Monoclinic Hf2TiPd2Ni2As4 from first principles

This crystal was built from Zr2TiPd2Ni2As4 (Pm) by replacing Zr by Hf.

How was it computed?
r2SCAN: meta-GGA DFT (VASP), gave the structure
PBEsol: plane-wave DFT (VASP), relaxed for itself
PET-OMat-S: machine-learned potential, relaxed for itself
SG4: plane-wave DFT (VASP), relaxed for itself

Computing times, on virtual CPUs of a shared Intel Xeon server
Method | k-points | One run
r2SCAN (VASP) | 4×7×4 | 4.2 min on 6 CPUs
PBEsol (VASP) | 4×7×4 | 5.5 min on 2 CPUs
SG4 (VASP) | 4×7×4 | 4.2 min on 2 CPUs
mBJ (VASP) | 4×7×4 | 21 min on 2 CPUs
HSE06 (VASP) | 2×4×2 | 5.1 min on 12 CPUs
HSEsol (VASP) | 2×4×2 | 6.5 min on 12 CPUs
PET-OMat-S | n/a | under 1 s on 1 CPU
One run is the wall time to compute the 11-atom cell from scratch, at fixed geometry with those k-points, plus any analysis of its bands, orbitals and charges, which differs between methods.

The properties listed below are for a state with no moment on Ni. SG4 is a GGA for solids, built on the semiclassical atom's expansion to fourth order.

Where are the atoms?
data_Hf2TiPd2Ni2As4
_symmetry_space_group_name_H-M 'Pm'
_symmetry_Int_Tables_number 6
_cell_length_a 6.433
_cell_length_b 3.808
_cell_length_c 7.357
_cell_angle_alpha 90
_cell_angle_beta 90.63
_cell_angle_gamma 90
loop_
_atom_site_label
_atom_site_fract_x
_atom_site_fract_y
_atom_site_fract_z
Ti1 0.491 0 0.8731
Ni1 0.0864 0 0.6381
Ni2 0.8468 0.5 0.7487
As1 0.7035 0 0.5922
As2 0.2138 0 0.3377
As3 0.709 0.5 0.0479
As4 0.2256 0.5 0.7841
Hf1 0.0017 0 0.9988
Hf2 0.9248 0.5 0.3869
Pd1 0.6084 0 0.2648
Pd2 0.3061 0.5 0.1278

What does the calculation predict?
Formation energy (eV/atom): r2SCAN gives −0.828, PBEsol gives −0.806, PET-OMat-S gives −0.729
Volume per atom (Å³): r2SCAN gives 16.38, PBEsol gives 16.04, PET-OMat-S gives 16.72, SG4 gives 16.01
Bulk modulus (GPa): PET-OMat-S gives 129

It has no band gap in r2SCAN.

What is known of its stability?
At 0 K, PET-OMat-S finds no imaginary vibration in a supercell of 44 atoms.